Relaxed structures from a DFT study of interstitial Pd in ZrO2 (Pca21)

They can include metastable forms and reference structures, such as a clean host or a free molecule. Learned potentials proposed many of the starting structures, and made any amorphous part.

A periodic cell (O128PdZr64, charge +3, atomic moments summing to 0.9 μB), relaxed in r2SCAN:
193
Lattice="0 10.1442 10.1948 0 10.1442 -10.1948 -10.5722 10.1442 0" pbc="T T T"
O -1.168 10.296 -8.882
O -3.853 15.036 -8.917
O -6.489 15.413 -8.913
O -1.931 13.009 -8.392
O -7.165 18.074 -8.359
Zr -0.179 8.92 -7.597
Zr -2.806 11.337 -7.618
Zr -5.439 14.029 -7.645
Zr -8.077 16.372 -7.638
O -4.059 15.033 -6.366
O -6.707 15.403 -6.361
O -1.462 10.316 -6.332
O -9.417 20.137 -6.327
O -8.659 17.424 -5.853
O -0.729 7.928 -5.838
O -3.369 12.329 -5.803
O -5.989 13.03 -5.807
O -0.742 13.021 -5.836
O -3.362 17.422 -5.837
O -5.992 18.083 -5.814
O -8.723 22.518 -5.689
Zr -2.509 8.939 -5.087
Zr -5.131 11.325 -5.088
Zr -7.76 14.023 -5.096
Zr -2.486 14.035 -5.101
Zr -10.411 16.382 -5.098
Zr -5.117 16.389 -5.096
Zr -7.777 19.079 -5.067
Zr -10.498 21.49 -5.028
O -1.21 5.259 -3.812
O -3.876 9.944 -3.814
O -6.518 10.324 -3.786
O -1.241 10.303 -3.798
O -9.148 15.027 -3.818
O -3.876 15.01 -3.813
O -6.505 15.398 -3.824
O -1.234 15.396 -3.812
O -9.153 20.104 -3.809
O -3.862 20.102 -3.808
O -6.501 20.477 -3.822
O -9.157 25.161 -3.815
O -1.92 7.944 -3.268
O -7.197 13.019 -3.262
O -1.91 12.996 -3.306
O -9.842 17.42 -3.298
O -4.571 17.401 -3.269
O -7.206 18.105 -3.276
O -1.933 18.098 -3.259
O -7.206 23.172 -3.293
O -4.568 12.319 -3.238
O -9.89 22.452 -3.208
Zr -8.147 11.312 -2.679
Zr -0.167 3.896 -2.556
Zr -5.439 8.917 -2.553
Zr -2.77 11.304 -2.588
Zr -5.426 14.035 -2.583
Zr -8.097 16.428 -2.58
Zr -2.808 16.397 -2.56
Zr -2.787 6.255 -2.545
Zr -0.137 8.966 -2.545
Zr -0.158 14.028 -2.534
Zr -5.428 19.119 -2.544
Zr -8.079 21.475 -2.546
O -1.413 5.259 -1.266
O -4.021 9.925 -1.268
O -1.398 10.341 -1.261
O -4.061 15.005 -1.259
O -9.353 15.075 -1.277
O -1.412 15.425 -1.268
O -6.661 15.454 -1.3
O -9.332 20.094 -1.262
O -4.062 20.103 -1.259
O -6.695 20.483 -1.271
O -9.341 25.171 -1.272
O -6.85 10.336 -1.244
O -3.244 12.371 -0.771
O -8.673 12.532 -0.818
O -8.658 27.528 -0.783
O -0.688 2.883 -0.731
O -3.34 7.261 -0.727
O -6.001 7.952 -0.738
O -0.675 7.959 -0.733
O -0.673 13.063 -0.694
O -8.608 17.394 -0.715
O -3.331 17.398 -0.724
O -5.97 18.115 -0.712
O -0.701 18.108 -0.714
O -8.608 22.477 -0.716
O -3.35 22.494 -0.736
O -5.982 23.18 -0.72
O -5.968 13.02 -0.627
Zr -2.482 3.89 -0.001
Zr -5.103 6.241 -0.007
Zr -2.418 8.932 0.006
Zr -10.485 11.335 0.041
Zr -4.772 11.335 0.04
Zr -2.432 14.086 0.011
Zr -7.787 14.31 -0.033
Zr -10.42 16.426 0.016
Zr -5.08 16.434 -0.004
Zr -7.751 19.115 -0.001
Zr -2.478 19.101 0.011
Zr -10.382 21.481 0.002
Zr -5.111 21.478 0.006
Zr -7.756 24.178 0
Zr -10.416 26.534 -0.017
Zr -7.784 8.771 0.064
Pd -7.364 11.56 0.254
O -6.243 10.274 1.23
O -1.211 5.255 1.283
O -3.695 10 1.312
O -8.955 10.087 1.294
O -1.141 10.333 1.305
O -3.838 15.045 1.289
O -9.139 15.072 1.292
O -6.495 15.399 1.28
O -1.195 15.426 1.291
O -9.107 20.112 1.285
O -3.827 20.113 1.294
O -6.479 20.48 1.287
O -9.143 25.2 1.281
O -7.316 12.966 1.721
O -9.777 27.65 1.734
O -4.538 7.285 1.799
O -1.887 7.931 1.81
O -4.494 12.377 1.825
O -1.903 13.041 1.814
O -9.842 17.419 1.829
O -4.556 17.414 1.825
O -7.204 18.104 1.837
O -1.918 18.086 1.839
O -9.834 22.488 1.838
O -4.57 22.481 1.836
O -7.212 23.186 1.837
O -9.895 12.344 1.87
Zr -2.788 6.256 2.546
Zr -0.143 14.025 2.547
Zr -5.406 14.051 2.543
Zr -5.432 19.115 2.546
Zr -0.176 3.9 2.56
Zr -5.384 8.918 2.608
Zr -0.129 8.964 2.556
Zr -2.712 11.36 2.612
Zr -8.087 16.445 2.585
Zr -2.79 16.401 2.56
Zr -8.069 21.477 2.552
Zr -8.177 11.39 2.845
O -1.426 5.262 3.835
O -4.065 9.978 3.845
O -6.739 10.279 3.829
O -9.347 15.023 3.837
O -4.077 15.003 3.827
O -6.687 15.392 3.817
O -1.42 15.392 3.839
O -9.337 20.097 3.83
O -4.08 20.095 3.844
O -6.699 20.476 3.845
O -9.344 25.174 3.829
O -1.409 10.313 3.861
O -6.097 12.938 4.234
O -0.729 12.998 4.348
O -0.707 7.948 4.384
O -3.367 12.35 4.397
O -8.636 17.394 4.394
O -3.358 17.384 4.377
O -5.997 18.087 4.367
O -8.632 22.462 4.407
Zr -2.474 8.945 5.123
Zr -5.125 11.329 5.106
Zr -2.475 14.034 5.113
Zr -7.75 14.087 5.121
Zr -10.429 16.399 5.111
Zr -5.12 16.399 5.087
Zr -7.752 19.093 5.087
Zr -10.421 21.458 5.082
O -1.215 10.337 6.404
O -3.857 15.043 6.377
O -6.502 15.398 6.365
O -9.166 20.07 6.358
O -4.573 12.346 6.9
O -1.923 13.035 6.929
O -9.867 17.401 6.933
O -4.57 17.418 6.912
O -7.207 18.089 6.918
O -9.865 22.484 6.899
Zr -2.802 11.328 7.649
Zr -8.09 16.381 7.616
Zr -0.161 8.961 7.671
Zr -5.438 14.029 7.659
O -4.057 15.033 8.925
O -6.704 15.412 8.919
O -9.406 20.193 8.939
O -1.453 10.342 8.963

A periodic cell (O64PdZr32, charge +4), relaxed in r2SCAN:
97
Lattice="10.5722 0 0 5.2861 -10.1442 0 5.2861 0 -10.1948" pbc="T T T"
Zr 13.399 -6.253 -10.162
Zr 15.988 -3.879 -10.172
Zr 10.742 -3.879 -10.127
Zr 13.316 -1.231 -10.117
Zr 15.891 -8.887 -10.029
Zr 8.099 -1.331 -10.012
Zr 10.755 -8.751 -9.755
O 19.968 -10.048 -8.902
O 12.005 -5.284 -8.874
O 17.3 -5.285 -8.898
O 9.33 -4.922 -8.899
O 14.676 -4.908 -8.878
O 12.03 -0.17 -8.878
O 6.761 -0.107 -8.934
O 14.691 -10.044 -8.789
O 8.911 -7.455 -8.627
O 6.124 -2.826 -8.467
O 14.062 -7.365 -8.428
O 11.343 -2.894 -8.373
O 13.988 -2.26 -8.399
O 16.678 -7.926 -8.32
O 8.724 -2.272 -8.297
O 11.448 -7.894 -8.105
Zr 18.402 -8.977 -7.659
Zr 15.718 -6.263 -7.603
Zr 10.407 -6.194 -7.581
Zr 7.773 -3.945 -7.613
Zr 13.095 -3.91 -7.617
Zr 10.481 -1.253 -7.565
Zr 5.16 -1.233 -7.627
Zr 13.176 -8.987 -7.539
O 9.174 -9.976 -6.358
O 9.176 -4.895 -6.352
O 6.549 -0.224 -6.375
O 11.862 -0.211 -6.363
O 14.497 -10.002 -6.26
O 6.521 -5.251 -6.342
O 11.841 -5.308 -6.329
O 14.449 -4.927 -6.347
O 9.818 -7.285 -5.864
O 4.569 -2.21 -5.856
O 7.236 -7.944 -5.848
O 15.129 -7.311 -5.817
O 7.201 -2.88 -5.829
O 12.498 -2.882 -5.843
O 9.865 -2.217 -5.769
O 12.551 -8.036 -5.686
Zr 16.107 -8.994 -5.197
Zr 10.688 -9 -5.148
Zr 8.099 -6.264 -5.071
Zr 13.365 -6.29 -5.102
Zr 5.431 -3.868 -5.1
Zr 10.753 -3.918 -5.112
Zr 8.065 -1.238 -5.076
Zr 13.374 -1.18 -5.066
O 9.346 -9.945 -3.76
O 14.787 -9.949 -3.755
O 12.007 -5.325 -3.782
O 6.701 -5.22 -3.81
O 9.335 -4.865 -3.811
O 14.585 -4.893 -3.832
O 6.625 -0.258 -3.801
O 12.045 -0.138 -3.768
O 11.118 -7.886 -3.363
O 5.984 -7.79 -3.32
O 5.952 -2.913 -3.253
O 11.294 -2.949 -3.338
O 3.329 -2.238 -3.317
O 8.641 -2.175 -3.273
O 8.553 -7.226 -3.249
O 13.936 -7.392 -3.091
Zr 5.166 -5.979 -2.555
Zr 13.027 -3.903 -2.555
Zr 12.552 -8.964 -2.474
Zr 7.797 -8.932 -2.454
Zr 10.353 -6.188 -2.528
Zr 7.76 -3.848 -2.533
Zr 10.423 -1.4 -2.505
Zr 5.005 -1.254 -2.5
Pd 15.199 -8.724 -2.273
O 5.967 -9.915 -1.378
O 14.009 -9.983 -1.326
O 8.846 -10.09 -1.171
O 6.505 -5.204 -1.234
O 11.761 -5.189 -1.24
O 3.84 -4.902 -1.249
O 9.126 -4.855 -1.242
O 6.158 -0.078 -1.209
O 4.654 -7.31 -0.859
O 12.34 -2.682 -0.906
O 9.791 -7.302 -0.801
O 7.149 -2.822 -0.76
O 12.358 -7.869 -0.705
O 4.498 -2.279 -0.691
O 9.791 -2.196 -0.731
O 7.197 -7.91 -0.606
Zr 13.324 -6.249 -0.004

A periodic cell (O128PdZr64, charge +4), relaxed in r2SCAN:
193
Lattice="0 10.1442 10.1948 0 10.1442 -10.1948 -10.5722 10.1442 0" pbc="T T T"
O -1.231 10.303 -8.868
O -3.871 15.031 -8.908
O -6.496 15.405 -8.906
O -9.147 20.13 -8.89
O -1.887 12.973 -8.413
O -7.201 18.06 -8.383
Zr -2.788 11.307 -7.655
Zr -0.165 8.935 -7.615
Zr -5.453 14.016 -7.644
Zr -8.093 16.385 -7.643
O -4.068 15.026 -6.359
O -6.709 15.39 -6.371
O -9.339 20.101 -6.359
O -1.419 10.336 -6.326
O -6.008 18.091 -5.855
O -8.633 22.492 -5.861
O -0.702 7.947 -5.816
O -3.347 12.342 -5.837
O -6.014 13.012 -5.805
O -0.716 13.025 -5.812
O -8.644 17.401 -5.826
O -3.379 17.414 -5.849
Zr -5.055 11.306 -5.229
Zr -7.793 14.036 -5.151
Zr -2.476 8.96 -5.066
Zr -2.464 14.035 -5.097
Zr -10.404 16.401 -5.103
Zr -5.125 16.43 -5.121
Zr -7.781 19.119 -5.097
Zr -10.406 21.46 -5.087
O -1.227 5.278 -3.814
O -3.776 10.044 -3.788
O -6.326 10.317 -3.785
O -1.178 10.349 -3.756
O -9.137 14.99 -3.798
O -3.855 15.066 -3.821
O -6.561 15.408 -3.85
O -1.225 15.395 -3.808
O -9.15 20.093 -3.803
O -3.89 20.079 -3.823
O -6.518 20.477 -3.827
O -9.156 25.173 -3.811
O -1.921 7.945 -3.287
O -4.558 12.512 -3.335
O -1.967 13.027 -3.275
O -9.878 17.395 -3.27
O -4.617 17.374 -3.261
O -7.234 18.095 -3.286
O -1.977 18.095 -3.289
O -9.857 22.498 -3.299
O -7.232 23.178 -3.258
O -7.173 12.879 -3.132
Zr -2.8 6.252 -2.577
Zr -5.403 14.325 -2.577
Zr -8.134 16.439 -2.553
Zr -5.467 19.111 -2.553
Zr -0.222 3.949 -2.534
Zr -5.438 8.727 -2.484
Zr -0.178 8.947 -2.527
Zr -8.53 11.321 -2.484
Zr -2.735 11.354 -2.476
Zr -0.157 14.028 -2.546
Zr -2.789 16.423 -2.523
Zr -8.109 21.474 -2.539
Pd -5.9 11.557 -2.305
O -7.076 10.287 -1.352
O -4.56 10.366 -1.392
O -9.38 15.046 -1.256
O -6.721 15.387 -1.269
O -1.429 15.388 -1.262
O -4.127 20.117 -1.267
O -6.751 20.47 -1.262
O -9.365 25.174 -1.265
O -1.462 5.293 -1.247
O -1.571 10.241 -1.203
O -4.077 15.081 -1.245
O -9.421 20.121 -1.245
O -1.533 20.474 -1.232
O -3.51 7.495 -0.915
O -5.907 12.967 -0.888
O -0.729 12.974 -0.774
O -0.775 18.057 -0.75
O -8.693 27.579 -0.769
O -0.755 2.898 -0.744
O -6.076 7.939 -0.719
O -0.728 7.911 -0.703
O -8.757 12.399 -0.721
O -8.659 17.414 -0.728
O -3.386 17.424 -0.727
O -6.02 18.096 -0.72
O -8.651 22.479 -0.71
O -3.399 22.504 -0.726
O -6.006 23.188 -0.708
O -3.345 12.362 -0.626
Zr -2.502 3.879 0
Zr -5.152 6.237 0.011
Zr -2.46 14.042 0.022
Zr -7.818 14.058 -0.013
Zr -10.414 16.387 0.02
Zr -5.131 16.454 0.046
Zr -7.785 19.111 0.004
Zr -2.519 19.103 0.012
Zr -10.415 21.481 0.046
Zr -5.149 21.476 0.005
Zr -7.776 24.168 0.003
Zr -10.429 26.54 -0.002
Zr -2.425 8.848 0.144
Zr -7.851 8.908 0.065
Zr -10.531 11.38 0.094
Zr -5.123 11.525 0.417
O -3.808 10.043 1.227
O -1.218 5.239 1.303
O -6.477 10.242 1.267
O -1.156 10.286 1.34
O -9.125 14.987 1.289
O -3.869 15.017 1.297
O -6.536 15.379 1.277
O -1.208 15.401 1.293
O -9.121 20.09 1.308
O -3.875 20.1 1.283
O -6.509 20.474 1.302
O -9.149 25.177 1.287
O -6.984 12.843 1.57
O -4.492 7.317 1.734
O -9.806 12.368 1.848
O -1.873 13.003 1.801
O -9.84 17.376 1.825
O -4.572 17.393 1.843
O -7.205 18.08 1.814
O -1.927 18.082 1.831
O -9.833 22.472 1.839
O -7.218 23.175 1.842
O -9.834 27.577 1.79
O -1.874 7.897 1.857
O -4.57 22.462 1.862
O -4.448 12.396 2.056
Zr -0.149 14.033 2.55
Zr -8.09 16.4 2.544
Zr -5.457 19.091 2.54
Zr -0.16 3.888 2.581
Zr -2.805 6.205 2.574
Zr -5.426 8.923 2.562
Zr -0.091 8.926 2.59
Zr -8.082 11.318 2.557
Zr -2.687 11.332 2.611
Zr -5.458 14.115 2.6
Zr -2.775 16.398 2.568
Zr -8.072 21.47 2.56
O -1.426 5.252 3.843
O -4.041 9.945 3.798
O -6.697 10.327 3.812
O -9.351 15.044 3.836
O -4.046 15.012 3.842
O -6.712 15.393 3.825
O -1.399 15.39 3.839
O -9.32 20.092 3.845
O -4.041 20.066 3.813
O -9.33 25.15 3.842
O -1.386 10.291 3.855
O -6.686 20.467 3.871
O -6.016 13.022 4.349
O -0.733 12.988 4.329
O -0.712 7.941 4.399
O -8.647 17.427 4.356
O -3.346 17.403 4.373
O -6.011 18.083 4.364
O -8.645 22.462 4.406
O -3.301 12.278 4.464
Zr -2.501 8.962 5.098
Zr -5.124 11.321 5.086
Zr -7.776 14.019 5.128
Zr -2.481 14.013 5.119
Zr -10.422 16.392 5.114
Zr -5.119 16.377 5.068
Zr -7.772 19.058 5.096
Zr -10.45 21.448 5.057
O -1.249 10.341 6.394
O -3.869 15.021 6.382
O -6.504 15.404 6.378
O -9.209 20.055 6.385
O -4.544 17.382 6.825
O -9.983 22.544 6.843
O -4.614 12.328 6.92
O -9.873 17.401 6.92
O -7.202 18.086 6.9
O -1.974 13.064 6.96
Zr -2.841 11.332 7.644
Zr -8.116 16.375 7.643
Zr -0.246 8.915 7.656
Zr -5.451 14.03 7.654
O -4.074 15.099 8.937
O -6.73 15.417 8.935
O -9.588 20.158 8.977

A periodic cell (O128PdZr64, charge +3, atomic moments summing to 0.9 μB), relaxed in r2SCAN:
193
Lattice="0 10.1442 10.1948 0 10.1442 -10.1948 -10.5722 10.1442 0" pbc="T T T"
O -0.93 10.257 -8.995
O -3.851 15.07 -8.909
O -6.498 15.398 -8.918
O -2.02 12.967 -8.487
O -7.171 18.074 -8.389
Zr -8.075 16.401 -7.654
Zr -0.094 8.918 -7.591
Zr -5.465 14.049 -7.639
Zr -2.887 11.42 -7.338
O -1.456 10.276 -6.383
O -4.061 15.022 -6.361
O -6.714 15.406 -6.365
O -9.351 20.124 -6.353
O -0.832 12.925 -5.98
O -0.711 7.936 -5.821
O -6.034 13.019 -5.845
O -8.653 17.426 -5.847
O -3.352 17.396 -5.809
O -5.995 18.09 -5.816
O -8.66 22.498 -5.802
O -3.445 12.379 -5.673
Zr -2.494 8.937 -5.079
Zr -7.773 14.037 -5.104
Zr -2.463 14.094 -5.074
Zr -10.405 16.389 -5.099
Zr -5.143 16.401 -5.088
Zr -7.762 19.088 -5.076
Zr -10.411 21.472 -5.097
Zr -5.22 11.345 -5.031
O -1.219 5.252 -3.828
O -3.87 9.956 -3.817
O -6.53 10.3 -3.799
O -1.219 10.334 -3.834
O -9.163 15.012 -3.817
O -3.872 15.017 -3.817
O -6.521 15.396 -3.816
O -1.215 15.397 -3.833
O -9.15 20.101 -3.813
O -3.881 20.069 -3.84
O -6.503 20.481 -3.792
O -9.145 25.189 -3.819
O -1.92 7.959 -3.289
O -7.194 12.994 -3.315
O -1.92 13.028 -3.297
O -9.857 17.402 -3.276
O -4.582 17.402 -3.27
O -7.222 18.097 -3.267
O -1.919 18.086 -3.29
O -9.863 22.49 -3.302
O -7.212 23.178 -3.27
O -4.609 12.303 -3.205
Zr -0.141 3.887 -2.584
Zr -2.808 6.283 -2.585
Zr -0.143 8.976 -2.552
Zr -8.056 11.304 -2.591
Zr -2.796 11.33 -2.554
Zr -8.095 16.397 -2.564
Zr -2.804 16.382 -2.582
Zr -8.09 21.47 -2.55
Zr -5.424 8.963 -2.548
Zr -5.444 14.027 -2.538
Zr -0.153 14.027 -2.537
Zr -5.45 19.105 -2.526
O -1.376 5.309 -1.303
O -4.045 9.949 -1.269
O -6.686 10.341 -1.262
O -1.409 10.338 -1.28
O -9.347 15.009 -1.264
O -4.056 15.026 -1.273
O -6.697 15.425 -1.274
O -1.421 15.409 -1.278
O -9.351 20.103 -1.264
O -4.135 20.194 -1.259
O -1.584 20.459 -1.258
O -9.344 25.177 -1.273
O -6.746 20.488 -1.231
O -8.524 12.38 -0.783
O -3.379 17.385 -0.799
O -3.387 22.667 -0.812
O -3.323 7.25 -0.723
O -5.962 7.957 -0.737
O -0.686 7.969 -0.723
O -3.319 12.332 -0.722
O -0.695 13.036 -0.722
O -5.955 13.066 -0.697
O -8.619 17.401 -0.73
O -5.995 18.103 -0.724
O -0.721 18.086 -0.748
O -8.639 22.496 -0.745
O -5.974 23.171 -0.736
O -8.628 27.551 -0.734
O -0.684 2.87 -0.643
Zr -2.498 4.16 -0.039
Zr -5.131 6.279 0.008
Zr -7.705 8.931 0.004
Zr -2.465 8.971 -0.008
Zr -10.052 11.349 0.04
Zr -5.095 11.336 -0.003
Zr -2.472 14.033 -0.002
Zr -7.715 14.091 0.006
Zr -10.367 16.436 -0.01
Zr -5.13 16.392 -0.023
Zr -7.764 19.1 0.01
Zr -10.396 21.479 0
Zr -5.198 21.481 0.041
Zr -7.769 24.178 -0.008
Zr -10.389 26.527 -0.011
Zr -2.501 18.906 0.066
Pd -2.076 21.686 0.25
O -1.208 5.254 1.275
O -8.966 10.011 1.31
O -3.816 9.968 1.281
O -6.417 10.332 1.304
O -1.191 10.335 1.28
O -9.124 15.046 1.285
O -3.856 15.063 1.279
O -6.479 15.429 1.289
O -1.201 15.413 1.28
O -9.109 20.118 1.291
O -3.63 20.268 1.278
O -6.441 20.433 1.315
O -9.137 25.178 1.276
O -4.476 17.531 1.708
O -4.554 7.273 1.821
O -1.917 7.958 1.828
O -4.545 12.348 1.83
O -9.776 12.383 1.822
O -7.187 13.043 1.807
O -1.925 13.042 1.834
O -9.842 17.417 1.818
O -7.203 18.081 1.836
O -1.872 18.069 1.832
O -9.856 22.481 1.831
O -7.214 23.148 1.79
O -9.819 27.577 1.786
O -4.605 22.496 1.875
Zr -0.122 3.911 2.539
Zr -0.147 8.972 2.541
Zr -2.784 11.333 2.547
Zr -5.431 14.026 2.543
Zr -0.153 14.028 2.546
Zr -2.801 6.301 2.578
Zr -5.413 8.961 2.551
Zr -7.993 11.364 2.613
Zr -8.078 16.4 2.557
Zr -2.789 16.372 2.555
Zr -5.471 19.056 2.608
Zr -8.092 21.484 2.575
O -1.401 5.249 3.814
O -4.052 9.955 3.826
O -1.415 10.333 3.839
O -9.367 15.003 3.826
O -4.06 15.03 3.826
O -6.709 15.391 3.837
O -1.423 15.402 3.832
O -9.37 20.096 3.84
O -9.348 25.179 3.826
O -6.696 10.31 3.859
O -4.134 20.147 3.856
O -6.755 20.459 3.865
O -6.021 12.993 4.339
O -3.385 17.433 4.327
O -0.714 7.943 4.357
O -3.35 12.319 4.401
O -0.706 13.029 4.383
O -8.648 17.385 4.372
O -6.022 18.069 4.355
O -8.659 22.477 4.384
Zr -2.466 8.95 5.081
Zr -5.136 11.313 5.079
Zr -7.764 14.036 5.112
Zr -2.475 14.02 5.095
Zr -10.409 16.403 5.086
Zr -5.126 16.377 5.096
Zr -7.803 19.083 5.108
Zr -10.419 21.47 5.102
O -1.234 10.325 6.403
O -3.862 15.028 6.371
O -6.498 15.402 6.379
O -9.165 20.089 6.379
O -4.581 12.341 6.895
O -1.915 13.017 6.93
O -9.857 17.422 6.906
O -4.557 17.417 6.892
O -7.207 18.086 6.922
O -9.852 22.465 6.948
Zr -2.864 11.31 7.514
Zr -0.159 8.922 7.643
Zr -5.454 14.039 7.634
Zr -8.076 16.4 7.648
O -4.064 15.07 8.912
O -6.699 15.402 8.924
O -9.312 20.076 8.926

A periodic cell (O64PdZr32, charge +4), relaxed in HSE06:
97
Lattice="10.5722 0 0 5.2861 -10.1442 0 5.2861 0 -10.1948" pbc="T T T"
Zr 18.729 -6.176 -10.184
Zr 13.32 -6.016 -10.185
Zr 10.75 -3.841 -10.18
Zr 10.71 -8.941 -10.126
Zr 8.04 -1.446 -10.136
Zr 13.516 -1.254 -10.129
Zr 16.621 -8.917 -10.037
Pd 13.931 -8.784 -9.98
O 12.591 -9.899 -9.068
O 15.142 -10.029 -9.04
O 12.02 -5.178 -8.872
O 17.331 -5.164 -8.883
O 14.679 -4.952 -8.901
O 9.4 -4.878 -8.886
O 15.1 -0.079 -8.897
O 17.801 -10.102 -8.848
O 13.901 -7.39 -8.582
O 6.219 -2.642 -8.64
O 8.738 -7.345 -8.53
O 11.393 -2.754 -8.469
O 14.057 -2.345 -8.392
O 8.746 -2.241 -8.408
O 11.328 -7.881 -8.318
O 16.743 -7.81 -8.306
Zr 10.373 -6.273 -7.623
Zr 15.727 -6.23 -7.616
Zr 7.793 -3.879 -7.614
Zr 13.03 -3.866 -7.573
Zr 5.145 -1.38 -7.462
Zr 10.452 -1.246 -7.55
Zr 18.482 -8.77 -7.352
Zr 13.019 -8.73 -7.24
O 14.348 -10.064 -6.38
O 6.428 -0.08 -6.408
O 9.076 -10.097 -6.279
O 11.718 -5.254 -6.327
O 6.441 -5.241 -6.333
O 9.07 -4.944 -6.32
O 14.401 -4.946 -6.345
O 11.708 -0.111 -6.349
O 14.802 -7.483 -6.119
O 9.571 -7.48 -6.017
O 7.007 -2.765 -6
O 12.366 -2.841 -5.893
O 9.735 -2.295 -5.897
O 4.42 -2.329 -5.795
O 17.58 -7.861 -5.737
O 12.241 -7.834 -5.658
Zr 15.902 -8.975 -5.103
Zr 10.663 -3.906 -5.056
Zr 8.024 -1.238 -5.094
Zr 10.592 -9.005 -5.019
Zr 8.048 -6.245 -5.01
Zr 13.34 -6.208 -5.031
Zr 5.408 -3.924 -5.032
Zr 13.286 -1.262 -5.032
O 14.577 -10.001 -3.825
O 11.946 -5.293 -3.782
O 6.693 -5.228 -3.777
O 9.35 -4.964 -3.788
O 14.603 -4.925 -3.809
O 6.645 -0.217 -3.845
O 11.903 -0.204 -3.84
O 9.273 -10.014 -3.74
O 13.972 -7.33 -3.381
O 11.292 -2.857 -3.35
O 8.64 -2.257 -3.379
O 5.964 -7.941 -3.302
O 8.663 -7.343 -3.313
O 6.007 -2.852 -3.298
O 3.355 -2.248 -3.287
O 11.242 -8.006 -3.238
Zr 7.656 -9.01 -2.663
Zr 13.062 -9.01 -2.605
Zr 13.016 -3.915 -2.578
Zr 5.097 -6.273 -2.516
Zr 10.421 -6.322 -2.537
Zr 7.768 -3.856 -2.525
Zr 5.118 -1.219 -2.511
Zr 10.383 -1.187 -2.53
O 3.851 -4.875 -1.274
O 9.162 -4.941 -1.275
O 1.093 -0.12 -1.262
O 8.886 -10.05 -1.248
O 14.386 -9.973 -1.234
O 11.749 -5.3 -1.236
O 6.493 -5.226 -1.246
O 6.528 -0.209 -1.247
O 12.65 -7.824 -0.889
O 12.439 -2.926 -0.861
O 7.277 -7.831 -0.781
O 9.835 -2.291 -0.84
O 4.523 -2.228 -0.767
O 4.647 -7.241 -0.747
O 7.225 -2.876 -0.746
O 9.886 -7.478 -0.614
Zr 10.747 -3.907 -0.012

A periodic cell (O64PdZr32, charge +3, net moment 1 μB), relaxed in HSE06:
97
Lattice="10.5722 0 0 5.2861 -10.1442 0 5.2861 0 -10.1948" pbc="T T T"
Zr 18.705 -6.205 -10.187
Zr 10.727 -3.864 -10.192
Zr 13.432 -1.246 -10.181
Zr 10.66 -8.957 -10.149
Zr 16.413 -8.942 -10.142
Zr 8.049 -1.385 -10.141
Pd 13.8 -8.759 -9.953
O 14.941 -10.038 -9.001
O 20.075 -10.041 -8.863
O 12 -5.2 -8.904
O 17.301 -5.22 -8.914
O 9.371 -4.891 -8.913
O 14.65 -4.927 -8.916
O 12.227 -0.106 -8.889
O 6.95 -0.03 -8.927
O 13.828 -7.36 -8.5
O 6.089 -2.784 -8.492
O 16.661 -7.899 -8.362
O 8.667 -7.292 -8.431
O 11.327 -2.826 -8.424
O 13.976 -2.261 -8.384
O 8.691 -2.247 -8.398
O 11.254 -7.927 -8.336
Zr 10.379 -6.265 -7.625
Zr 15.718 -6.262 -7.649
Zr 7.768 -3.907 -7.628
Zr 13.036 -3.87 -7.603
Zr 5.112 -1.266 -7.574
Zr 10.442 -1.23 -7.595
Zr 18.422 -8.922 -7.542
Zr 12.932 -8.881 -7.346
O 14.361 -10.034 -6.377
O 6.459 -5.275 -6.374
O 11.758 -5.263 -6.354
O 9.099 -4.922 -6.353
O 14.418 -4.925 -6.376
O 11.736 -0.168 -6.365
O 9.089 -10.022 -6.293
O 6.41 -0.148 -6.336
O 14.992 -7.377 -5.994
O 9.766 -7.331 -5.866
O 7.146 -2.868 -5.882
O 9.813 -2.245 -5.855
O 7.146 -7.947 -5.795
O 12.445 -2.884 -5.848
O 4.512 -2.261 -5.846
O 12.369 -7.913 -5.688
Zr 15.96 -8.973 -5.125
Zr 8.067 -6.274 -5.071
Zr 13.368 -6.223 -5.071
Zr 5.423 -3.917 -5.098
Zr 10.691 -3.909 -5.08
Zr 8.054 -1.234 -5.075
Zr 13.333 -1.244 -5.069
Zr 10.625 -8.972 -5.005
O 9.302 -10.012 -3.754
O 14.618 -9.984 -3.827
O 11.962 -5.288 -3.812
O 6.69 -5.247 -3.819
O 9.336 -4.931 -3.816
O 14.616 -4.914 -3.835
O 6.681 -0.203 -3.821
O 11.944 -0.216 -3.847
O 5.972 -7.939 -3.333
O 8.654 -7.32 -3.3
O 13.945 -7.295 -3.332
O 6 -2.865 -3.315
O 11.277 -2.883 -3.304
O 3.358 -2.245 -3.297
O 8.639 -2.217 -3.308
O 11.255 -7.993 -3.208
Zr 7.669 -8.994 -2.668
Zr 13.077 -8.996 -2.599
Zr 5.097 -6.264 -2.55
Zr 10.407 -6.285 -2.559
Zr 7.751 -3.876 -2.574
Zr 13.023 -3.92 -2.583
Zr 5.124 -1.239 -2.539
Zr 10.4 -1.19 -2.535
O 8.945 -9.993 -1.251
O 11.768 -5.292 -1.263
O 6.489 -5.221 -1.281
O 3.852 -4.885 -1.285
O 9.16 -4.873 -1.296
O 6.523 -0.223 -1.271
O 1.122 -0.103 -1.272
O 14.393 -9.975 -1.249
O 12.621 -7.902 -0.8
O 7.196 -7.79 -0.817
O 12.466 -2.923 -0.805
O 4.546 -2.209 -0.762
O 9.868 -2.224 -0.757
O 4.613 -7.256 -0.749
O 7.217 -2.893 -0.748
O 9.878 -7.302 -0.634
Zr 8.046 -6.018 -0.021
Zr 10.74 -3.906 -0.012
